Computed properties of RuZn2Si (P63/mmc)

The starting structure is a calculated one from the Alexandria database (agm002317910).

Method
The geometry is from r2SCAN (our DFT code, 500 eV cutoff) under symmetry constraints. Single-point runs followed with the hybrid HSE06 (our DFT code). Values from PBEsol (our DFT code) and the machine-learned potential PET-OMat-S follow a separate relaxation.

Computing times, on virtual CPUs of a shared AMD EPYC server
Method | k-points | One run
r2SCAN (our DFT code) | 11×11×5 | 37 s on 1 CPU
r2SCAN (VASP) | 11×11×5 | not given
PBEsol (our DFT code) | 11×11×5 | 27 s on 1 CPU
r2SCAN+SOC (our DFT code) | 11×11×5 | 69 s on 1 CPU
HSE06 (our DFT code) | 10×10×5 | 1.7 min on 8 CPUs
PET-OMat-S | n/a | under 1 s on 1 CPU
One run is the wall time to compute the 8-atom cell from scratch, at fixed geometry with those k-points, plus any analysis of its bands, orbitals and charges, which differs between methods.

HSE06 tends to make a metal's bands too wide and its moments too large, so a GGA is often nearer to measurement. The density of states is a broadened average over interpolated bands, and can be 20% or more from the value at the Fermi level itself.

Properties
Property | r2SCAN | HSE06 | PBEsol | PET-OMat-S
Formation energy (eV/atom) | −0.264 | n/a | −0.253 | −0.245
Volume per atom (Å³) | 14.59 | n/a | 14.39 | 14.99
Bulk modulus (GPa) | n/a | n/a | 152 | 132
Density of states at E_F (states/eV per atom) | 0.37 | 0.30 | 0.40 | n/a
Shear modulus (GPa) | n/a | n/a | 54 | 52
Debye temperature from elasticity (K) | n/a | n/a | 367 | 363
Highest phonon at Γ (cm⁻¹) | n/a | n/a | 433 | 409

It has no band gap in r2SCAN. It has none in HSE06 either. With 15×15×6 k-points in place of 11×11×5, r2SCAN gives a density of states at E_F of 0.41 states/eV per atom.

Stability
At 0 K, PBEsol finds no imaginary vibration at the zone centre.

Structure
Hexagonal, P63/mmc (No. 194), with a = 3.982 Å, c = 8.501 Å
Si 2b (0, 0, 1/4)
Zn 4f (2/3, 1/3, 0.066)
Ru 2c (1/3, 2/3, 1/4)